Relaxed structures: WSTe

One point defect at a time was put into WSTe: S vacancy; Te vacancy. The perfect cell has 24 atoms. Its lattice was held, and the atoms relaxed.

WSTe (P-6m2), relaxed in PBE+D3(BJ) (VASP):
{"group": "P-6m2", "cell": {"a": 3.312, "c": 12.969}, "sites": [["S", "2g", 0, 0, 0.3826], ["Te", "2h", "1/3", "2/3", 0.147], ["W", "1a", 0, 0, 0], ["W", "1d", "1/3", "2/3", 0.5]]}

A neutral S vacancy in WSTe (P-6m2), 24-atom cell, spin-polarized, relaxed in PBE+D3(BJ) (VASP):
{"group": "P3m1", "cell": {"a": 6.625, "c": 12.969}, "sites": [["S", "1a", 0, 0, 0.6143], ["S", "3d", 0.0052, 0.5026, 0.6167], ["S", "3d", 0.5011, 0.0022, 0.3831], ["Te", "1c", "2/3", "1/3", 0.1471], ["Te", "1c", "2/3", "1/3", 0.8538], ["Te", "3d", 0.1662, 0.3325, 0.1482], ["Te", "3d", 0.1666, 0.3333, 0.8527], ["W", "1a", 0, 0, 0.0002], ["W", "1c", "2/3", "1/3", 0.5], ["W", "3d", 0.0014, 0.5007, 0.0006], ["W", "3d", 0.1651, 0.3302, 0.4995]]}

A neutral Te vacancy in WSTe (P-6m2), 24-atom cell, relaxed in PBE+D3(BJ) (VASP):
{"group": "P3m1", "cell": {"a": 6.625, "c": 12.969}, "sites": [["S", "1b", "1/3", "2/3", 0.3834], ["S", "1b", "1/3", "2/3", 0.6187], ["S", "3d", 0.3323, 0.1662, 0.6184], ["S", "3d", 0.3345, 0.1672, 0.3836], ["Te", "1a", 0, 0, 0.1604], ["Te", "3d", 0.5005, 0.001, 0.8539], ["Te", "3d", 0.5036, 0.0072, 0.1394], ["W", "1a", 0, 0, 0.5005], ["W", "1b", "1/3", "2/3", 0.9974], ["W", "3d", 0.0001, 0.5, 0.5012], ["W", "3d", 0.2997, 0.1498, 0.9991]]}
